Relaxed structures: CH8N4O4S

Hydrostatic pressure was applied to CH8N4O4S. The atoms and the lattice relaxed at each pressure.

CH8N4O4S (P-1), relaxed in r2SCAN+rVV10:
{"group": "P-1", "cell": {"a": 5.908, "b": 7.338, "c": 7.629, "alpha": 106.89, "beta": 102.89, "gamma": 94.72}, "sites": [["C", "2i", 0.1732, 0.9102, 0.7494], ["H", "2i", 0.0804, 0.2502, 0.1837], ["H", "2i", 0.0965, 0.1451, 0.6662], ["H", "2i", 0.137, 0.0271, 0.2087], ["H", "2i", 0.1685, 0.535, 0.7415], ["H", "2i", 0.2798, 0.6934, 0.9688], ["H", "2i", 0.3806, 0.0953, 0.6774], ["H", "2i", 0.4224, 0.7662, 0.6535], ["H", "2i", 0.4663, 0.5864, 0.8452], ["N", "2i", 0.0258, 0.1262, 0.2076], ["N", "2i", 0.2177, 0.0581, 0.69], ["N", "2i", 0.3078, 0.6427, 0.8327], ["N", "2i", 0.3498, 0.8029, 0.7692], ["O", "2i", 0.0581, 0.6466, 0.3662], ["O", "2i", 0.2568, 0.4595, 0.1449], ["O", "2i", 0.2601, 0.7994, 0.1884], ["O", "2i", 0.4847, 0.6987, 0.4394], ["S", "2i", 0.2648, 0.6503, 0.2869]]}

CH8N4O4S (P-1), at 0.5 GPa, relaxed in r2SCAN+D3(BJ):
{"group": "P-1", "cell": {"a": 5.864, "b": 7.348, "c": 7.573, "alpha": 107.39, "beta": 104.05, "gamma": 94.46}, "sites": [["C", "2i", 0.1763, 0.9132, 0.754], ["H", "2i", 0.0817, 0.2491, 0.187], ["H", "2i", 0.1014, 0.1482, 0.6698], ["H", "2i", 0.1399, 0.0275, 0.2141], ["H", "2i", 0.1691, 0.5374, 0.7385], ["H", "2i", 0.2807, 0.6927, 0.9719], ["H", "2i", 0.3908, 0.0992, 0.6921], ["H", "2i", 0.4288, 0.7707, 0.662], ["H", "2i", 0.4699, 0.5877, 0.8486], ["N", "2i", 0.0265, 0.125, 0.2091], ["N", "2i", 0.2234, 0.0618, 0.6973], ["N", "2i", 0.3102, 0.6444, 0.8353], ["N", "2i", 0.3556, 0.8071, 0.7776], ["O", "2i", 0.0588, 0.6477, 0.3702], ["O", "2i", 0.253, 0.4582, 0.1457], ["O", "2i", 0.2623, 0.799, 0.194], ["O", "2i", 0.4905, 0.6965, 0.4471], ["S", "2i", 0.2663, 0.6495, 0.2918]]}

CH8N4O4S (P-1), at 0.5 GPa, relaxed in rVV10:
{"group": "P-1", "cell": {"a": 5.923, "b": 7.399, "c": 7.696, "alpha": 107.6, "beta": 104.55, "gamma": 94.57}, "sites": [["C", "2i", 0.1752, 0.9158, 0.7552], ["H", "2i", 0.0858, 0.2467, 0.1893], ["H", "2i", 0.1026, 0.1508, 0.6702], ["H", "2i", 0.1407, 0.0235, 0.2147], ["H", "2i", 0.1696, 0.5379, 0.7421], ["H", "2i", 0.2844, 0.6955, 0.9748], ["H", "2i", 0.3932, 0.1021, 0.698], ["H", "2i", 0.4268, 0.7722, 0.665], ["H", "2i", 0.472, 0.5911, 0.8507], ["N", "2i", 0.0278, 0.1215, 0.2088], ["N", "2i", 0.2238, 0.064, 0.699], ["N", "2i", 0.3117, 0.6468, 0.8383], ["N", "2i", 0.3546, 0.8097, 0.7797], ["O", "2i", 0.0558, 0.6494, 0.3686], ["O", "2i", 0.2514, 0.4546, 0.1478], ["O", "2i", 0.2684, 0.7993, 0.1962], ["O", "2i", 0.4914, 0.696, 0.4524], ["S", "2i", 0.2672, 0.6489, 0.2941]]}

CH8N4O4S (P-1), at 0.5 GPa, relaxed in r2SCAN+rVV10:
{"group": "P-1", "cell": {"a": 5.85, "b": 7.349, "c": 7.537, "alpha": 107.43, "beta": 104.27, "gamma": 94.38}, "sites": [["C", "2i", 0.1777, 0.914, 0.7546], ["H", "2i", 0.081, 0.249, 0.1871], ["H", "2i", 0.102, 0.1487, 0.6691], ["H", "2i", 0.1406, 0.0278, 0.2158], ["H", "2i", 0.1694, 0.5381, 0.7363], ["H", "2i", 0.2795, 0.692, 0.9724], ["H", "2i", 0.3931, 0.1003, 0.6934], ["H", "2i", 0.4322, 0.7722, 0.664], ["H", "2i", 0.471, 0.5877, 0.8499], ["N", "2i", 0.0262, 0.125, 0.2099], ["N", "2i", 0.2248, 0.0626, 0.6976], ["N", "2i", 0.3108, 0.6446, 0.8356], ["N", "2i", 0.3584, 0.8086, 0.7799], ["O", "2i", 0.0597, 0.6473, 0.3732], ["O", "2i", 0.2509, 0.4577, 0.1447], ["O", "2i", 0.2608, 0.799, 0.1953], ["O", "2i", 0.4929, 0.695, 0.448], ["S", "2i", 0.2662, 0.6488, 0.2929]]}

CH8N4O4S (P-1), at 1 GPa, relaxed in r2SCAN+D3(BJ):
{"group": "P-1", "cell": {"a": 5.847, "b": 7.319, "c": 7.507, "alpha": 107.65, "beta": 105.03, "gamma": 94.43}, "sites": [["C", "2i", 0.1814, 0.9168, 0.7567], ["H", "2i", 0.0762, 0.2468, 0.1848], ["H", "2i", 0.1036, 0.1512, 0.67], ["H", "2i", 0.1374, 0.0263, 0.2158], ["H", "2i", 0.1724, 0.5396, 0.7357], ["H", "2i", 0.284, 0.6934, 0.9743], ["H", "2i", 0.3947, 0.1024, 0.6933], ["H", "2i", 0.4364, 0.7758, 0.6675], ["H", "2i", 0.4757, 0.5897, 0.8518], ["N", "2i", 0.0223, 0.123, 0.2086], ["N", "2i", 0.2273, 0.0658, 0.6997], ["N", "2i", 0.3152, 0.6466, 0.8372], ["N", "2i", 0.3631, 0.812, 0.7833], ["O", "2i", 0.06, 0.6463, 0.3739], ["O", "2i", 0.248, 0.4557, 0.1438], ["O", "2i", 0.2586, 0.7986, 0.1959], ["O", "2i", 0.4947, 0.6956, 0.4507], ["S", "2i", 0.2654, 0.648, 0.2936]]}

CH8N4O4S (P-1), at 1 GPa, relaxed in rVV10:
{"group": "P-1", "cell": {"a": 5.916, "b": 7.359, "c": 7.632, "alpha": 107.9, "beta": 105.52, "gamma": 94.56}, "sites": [["C", "2i", 0.1808, 0.9198, 0.7577], ["H", "2i", 0.079, 0.2439, 0.1865], ["H", "2i", 0.1045, 0.1542, 0.6698], ["H", "2i", 0.137, 0.0217, 0.2163], ["H", "2i", 0.1734, 0.5403, 0.7393], ["H", "2i", 0.2883, 0.6968, 0.9771], ["H", "2i", 0.396, 0.1053, 0.6968], ["H", "2i", 0.4348, 0.7778, 0.6703], ["H", "2i", 0.4781, 0.5935, 0.8539], ["N", "2i", 0.0226, 0.119, 0.2082], ["N", "2i", 0.2276, 0.0685, 0.7007], ["N", "2i", 0.3172, 0.6493, 0.8401], ["N", "2i", 0.3624, 0.8151, 0.7852], ["O", "2i", 0.0572, 0.6475, 0.3723], ["O", "2i", 0.2461, 0.4515, 0.1455], ["O", "2i", 0.2634, 0.7986, 0.1974], ["O", "2i", 0.4952, 0.6956, 0.4554], ["S", "2i", 0.2659, 0.6471, 0.2955]]}

CH8N4O4S (P-1), at 1 GPa, relaxed in r2SCAN+rVV10:
{"group": "P-1", "cell": {"a": 5.837, "b": 7.319, "c": 7.477, "alpha": 107.72, "beta": 105.28, "gamma": 94.36}, "sites": [["C", "2i", 0.1829, 0.9175, 0.7574], ["H", "2i", 0.075, 0.2468, 0.1846], ["H", "2i", 0.104, 0.1518, 0.6697], ["H", "2i", 0.1377, 0.0267, 0.2172], ["H", "2i", 0.1731, 0.5401, 0.7338], ["H", "2i", 0.2835, 0.693, 0.9747], ["H", "2i", 0.3963, 0.1031, 0.6938], ["H", "2i", 0.4394, 0.777, 0.6692], ["H", "2i", 0.4772, 0.5899, 0.8532], ["N", "2i", 0.0216, 0.123, 0.209], ["N", "2i", 0.2285, 0.0666, 0.7001], ["N", "2i", 0.3162, 0.6469, 0.8376], ["N", "2i", 0.3657, 0.8133, 0.7853], ["O", "2i", 0.0609, 0.6458, 0.3764], ["O", "2i", 0.2457, 0.4551, 0.1425], ["O", "2i", 0.2572, 0.7987, 0.1971], ["O", "2i", 0.4969, 0.6942, 0.4513], ["S", "2i", 0.2652, 0.6474, 0.2944]]}

CH8N4O4S (P-1), at 1.5 GPa, relaxed in r2SCAN+D3(BJ):
{"group": "P-1", "cell": {"a": 5.84, "b": 7.285, "c": 7.454, "alpha": 107.86, "beta": 105.77, "gamma": 94.44}, "sites": [["C", "2i", 0.1851, 0.9196, 0.7587], ["H", "2i", 0.0715, 0.2451, 0.1825], ["H", "2i", 0.1043, 0.1538, 0.6699], ["H", "2i", 0.1355, 0.0255, 0.2172], ["H", "2i", 0.175, 0.5412, 0.7338], ["H", "2i", 0.287, 0.6943, 0.9763], ["H", "2i", 0.396, 0.1048, 0.6923], ["H", "2i", 0.442, 0.7798, 0.6716], ["H", "2i", 0.4802, 0.5914, 0.8546], ["N", "2i", 0.0189, 0.1215, 0.208], ["N", "2i", 0.2295, 0.0691, 0.701], ["N", "2i", 0.3192, 0.6484, 0.8389], ["N", "2i", 0.3684, 0.8158, 0.7875], ["O", "2i", 0.0616, 0.6448, 0.3767], ["O", "2i", 0.2443, 0.4535, 0.1417], ["O", "2i", 0.2563, 0.7988, 0.1976], ["O", "2i", 0.4981, 0.6947, 0.4532], ["S", "2i", 0.2651, 0.6468, 0.2948]]}

CH8N4O4S (P-1), at 1.5 GPa, relaxed in rVV10:
{"group": "P-1", "cell": {"a": 5.884, "b": 7.355, "c": 7.564, "alpha": 107.74, "beta": 105.84, "gamma": 94.47}, "sites": [["C", "2i", 0.1818, 0.9214, 0.7585], ["H", "2i", 0.0791, 0.2434, 0.1866], ["H", "2i", 0.1047, 0.1563, 0.6697], ["H", "2i", 0.1386, 0.0214, 0.2175], ["H", "2i", 0.1732, 0.5415, 0.735], ["H", "2i", 0.2861, 0.6948, 0.9763], ["H", "2i", 0.3983, 0.1077, 0.6987], ["H", "2i", 0.4389, 0.7809, 0.6726], ["H", "2i", 0.4792, 0.5934, 0.8543], ["N", "2i", 0.0231, 0.1185, 0.2087], ["N", "2i", 0.2286, 0.0705, 0.7015], ["N", "2i", 0.3173, 0.6494, 0.8393], ["N", "2i", 0.3651, 0.8171, 0.7875], ["O", "2i", 0.0586, 0.6467, 0.3759], ["O", "2i", 0.2439, 0.4507, 0.1446], ["O", "2i", 0.2617, 0.7979, 0.1976], ["O", "2i", 0.499, 0.6936, 0.4565], ["S", "2i", 0.2662, 0.6459, 0.2966]]}

CH8N4O4S (P-1), at 1.5 GPa, relaxed in r2SCAN+rVV10:
{"group": "P-1", "cell": {"a": 5.826, "b": 7.292, "c": 7.415, "alpha": 107.73, "beta": 105.97, "gamma": 94.32}, "sites": [["C", "2i", 0.1864, 0.9203, 0.7594], ["H", "2i", 0.071, 0.245, 0.1826], ["H", "2i", 0.1049, 0.1545, 0.6697], ["H", "2i", 0.136, 0.0256, 0.2183], ["H", "2i", 0.1751, 0.5419, 0.7305], ["H", "2i", 0.2851, 0.6924, 0.9755], ["H", "2i", 0.3983, 0.1058, 0.6938], ["H", "2i", 0.4452, 0.7813, 0.6732], ["H", "2i", 0.4808, 0.5907, 0.8548], ["N", "2i", 0.0187, 0.1215, 0.2086], ["N", "2i", 0.2308, 0.0699, 0.7016], ["N", "2i", 0.3193, 0.648, 0.8382], ["N", "2i", 0.3708, 0.8168, 0.7894], ["O", "2i", 0.0625, 0.6446, 0.3796], ["O", "2i", 0.2424, 0.4533, 0.1412], ["O", "2i", 0.2545, 0.7984, 0.1979], ["O", "2i", 0.4998, 0.3068, 0.5463], ["S", "2i", 0.2649, 0.6461, 0.2957]]}

CH8N4O4S (P-1), at 2 GPa, relaxed in r2SCAN+D3(BJ):
{"group": "P-1", "cell": {"a": 5.846, "b": 7.236, "c": 7.416, "alpha": 108.08, "beta": 106.43, "gamma": 94.5}, "sites": [["C", "2i", 0.1892, 0.9221, 0.7599], ["H", "2i", 0.0647, 0.2432, 0.1789], ["H", "2i", 0.1046, 0.1559, 0.6689], ["H", "2i", 0.1317, 0.0244, 0.2174], ["H", "2i", 0.1788, 0.5421, 0.7337], ["H", "2i", 0.2919, 0.6967, 0.9789], ["H", "2i", 0.3956, 0.1064, 0.6883], ["H", "2i", 0.4468, 0.7826, 0.6742], ["H", "2i", 0.4857, 0.5935, 0.8579], ["N", "2i", 0.014, 0.12, 0.2069], ["N", "2i", 0.2312, 0.072, 0.701], ["N", "2i", 0.3243, 0.6504, 0.8411], ["N", "2i", 0.3737, 0.8191, 0.7904], ["O", "2i", 0.0629, 0.6428, 0.378], ["O", "2i", 0.2405, 0.451, 0.1385], ["O", "2i", 0.2541, 0.7997, 0.1989], ["O", "2i", 0.4999, 0.3061, 0.5456], ["S", "2i", 0.2642, 0.6455, 0.2949]]}

CH8N4O4S (P-1), at 2 GPa, relaxed in rVV10:
{"group": "P-1", "cell": {"a": 5.9, "b": 7.291, "c": 7.532, "alpha": 108.23, "beta": 106.58, "gamma": 94.63}, "sites": [["C", "2i", 0.1871, 0.9243, 0.76], ["H", "2i", 0.0697, 0.241, 0.1812], ["H", "2i", 0.1047, 0.1583, 0.6684], ["H", "2i", 0.1334, 0.0207, 0.2179], ["H", "2i", 0.1787, 0.5426, 0.7364], ["H", "2i", 0.2937, 0.6993, 0.9805], ["H", "2i", 0.3966, 0.1088, 0.6918], ["H", "2i", 0.4445, 0.7842, 0.6757], ["H", "2i", 0.4865, 0.5969, 0.859], ["N", "2i", 0.0163, 0.1168, 0.2069], ["N", "2i", 0.2303, 0.0736, 0.701], ["N", "2i", 0.3246, 0.6526, 0.8428], ["N", "2i", 0.3718, 0.8216, 0.7911], ["O", "2i", 0.0598, 0.6442, 0.3768], ["O", "2i", 0.2389, 0.4475, 0.1399], ["O", "2i", 0.259, 0.7995, 0.1999], ["O", "2i", 0.4993, 0.3068, 0.5422], ["S", "2i", 0.2648, 0.6446, 0.2963]]}

CH8N4O4S (P-1), at 2 GPa, relaxed in r2SCAN+rVV10:
{"group": "P-1", "cell": {"a": 5.833, "b": 7.242, "c": 7.383, "alpha": 108.02, "beta": 106.61, "gamma": 94.4}, "sites": [["C", "2i", 0.1904, 0.9226, 0.7606], ["H", "2i", 0.0642, 0.2433, 0.1787], ["H", "2i", 0.105, 0.1563, 0.6688], ["H", "2i", 0.1322, 0.0248, 0.2185], ["H", "2i", 0.179, 0.5425, 0.7312], ["H", "2i", 0.2904, 0.6953, 0.9786], ["H", "2i", 0.3975, 0.107, 0.6893], ["H", "2i", 0.4497, 0.7837, 0.6757], ["H", "2i", 0.4865, 0.5929, 0.8586], ["N", "2i", 0.0137, 0.1201, 0.2072], ["N", "2i", 0.2324, 0.0726, 0.7016], ["N", "2i", 0.3246, 0.65, 0.8408], ["N", "2i", 0.376, 0.8199, 0.7922], ["O", "2i", 0.0638, 0.6427, 0.3805], ["O", "2i", 0.2386, 0.4509, 0.1378], ["O", "2i", 0.2527, 0.7995, 0.1995], ["O", "2i", 0.4979, 0.3074, 0.545], ["S", "2i", 0.2641, 0.645, 0.2957]]}
